Relaxed structures: Pd2Au2Bi

In Pd2Au2Bi, one Au atom in 12 was replaced by Ni or In. All runs used one cell of 30 atoms, in which the atoms and the lattice relaxed.

Pd2Au2Bi (P4/mbm), relaxed in PBEsol:
{"group": "P4/mbm", "cell": {"a": 7.231, "c": 3.503}, "sites": [["Au", "4h", 0.155, 0.345, 0.5], ["Bi", "2a", 0, 0, 0], ["Pd", "4g", 0.1389, 0.6389, 0]]}

Ni substituting for Au in Pd2Au2Bi (P4/mbm), 1 in 12, spin-polarized, relaxed in PBEsol:
{"group": "Amm2", "cell": {"a": 10.282, "b": 10.299, "c": 10.246}, "sites": [["Au", "2a", 0, 0, 0.1642], ["Au", "4c", 0.3249, 0, 0.8421], ["Au", "4c", 0.3372, 0, 0.149], ["Au", "4d", 0, 0.154, 0.4855], ["Au", "8f", 0.33, 0.1562, 0.5101], ["Bi", "4e", 0.5, 0.2423, 0.2426], ["Bi", "8f", 0.1648, 0.2463, 0.752], ["Ni", "2a", 0, 0, 0.8545], ["Pd", "2b", 0.5, 0, 0.3666], ["Pd", "2b", 0.5, 0, 0.6442], ["Pd", "4c", 0.1463, 0, 0.6438], ["Pd", "4c", 0.179, 0, 0.3602], ["Pd", "4e", 0.5, 0.1396, 0.9868], ["Pd", "8f", 0.1584, 0.136, 0.0005]]}

Ni substituting for Au in Pd2Au2Bi (P4/mbm), 1 in 12, spin-polarized, relaxed in r2SCAN (doubtful):
{"group": "Amm2", "cell": {"a": 10.599, "b": 10.373, "c": 10.192}, "sites": [["Au", "2a", 0, 0, 0.1537], ["Au", "4c", 0.3302, 0, 0.8438], ["Au", "4c", 0.3354, 0, 0.1496], ["Au", "4d", 0, 0.1554, 0.4933], ["Au", "8f", 0.3289, 0.152, 0.5085], ["Bi", "4e", 0.5, 0.244, 0.2443], ["Bi", "8f", 0.1646, 0.2482, 0.248], ["Ni", "2a", 0, 0, 0.8605], ["Pd", "2b", 0.5, 0, 0.3637], ["Pd", "2b", 0.5, 0, 0.6435], ["Pd", "4c", 0.146, 0, 0.653], ["Pd", "4c", 0.1709, 0, 0.3601], ["Pd", "4e", 0.5, 0.1427, 0.9916], ["Pd", "8f", 0.163, 0.1375, 0.9952]]}

In substituting for Au in Pd2Au2Bi (P4/mbm), 1 in 12, relaxed in PBEsol:
{"group": "Amm2", "cell": {"a": 10.334, "b": 10.415, "c": 10.256}, "sites": [["Au", "2a", 0, 0, 0.1494], ["Au", "4c", 0.332, 0, 0.1559], ["Au", "4c", 0.3401, 0, 0.8445], ["Au", "4d", 0, 0.1613, 0.5083], ["Au", "8f", 0.3306, 0.1508, 0.5004], ["Bi", "4e", 0.5, 0.2479, 0.7537], ["Bi", "8f", 0.1746, 0.2393, 0.2441], ["In", "2a", 0, 0, 0.8513], ["Pd", "2b", 0.5, 0, 0.3608], ["Pd", "2b", 0.5, 0, 0.636], ["Pd", "4c", 0.1561, 0, 0.3652], ["Pd", "4c", 0.1616, 0, 0.6472], ["Pd", "4e", 0.5, 0.1421, 0.0057], ["Pd", "8f", 0.1715, 0.1383, 0.9908]]}

In substituting for Au in Pd2Au2Bi (P4/mbm), 1 in 12, relaxed in r2SCAN:
{"group": "Amm2", "cell": {"a": 10.663, "b": 10.404, "c": 10.268}, "sites": [["Au", "2a", 0, 0, 0.1456], ["Au", "4c", 0.3297, 0, 0.1524], ["Au", "4c", 0.3435, 0, 0.8497], ["Au", "4d", 0, 0.1594, 0.5189], ["Au", "8f", 0.3301, 0.1471, 0.4987], ["Bi", "4e", 0.5, 0.2453, 0.7584], ["Bi", "8f", 0.1808, 0.2348, 0.239], ["In", "2a", 0, 0, 0.8508], ["Pd", "2b", 0.5, 0, 0.3559], ["Pd", "2b", 0.5, 0, 0.6371], ["Pd", "4c", 0.1492, 0, 0.3666], ["Pd", "4c", 0.1656, 0, 0.6547], ["Pd", "4e", 0.5, 0.146, 0.0116], ["Pd", "8f", 0.1696, 0.1412, 0.9838]]}
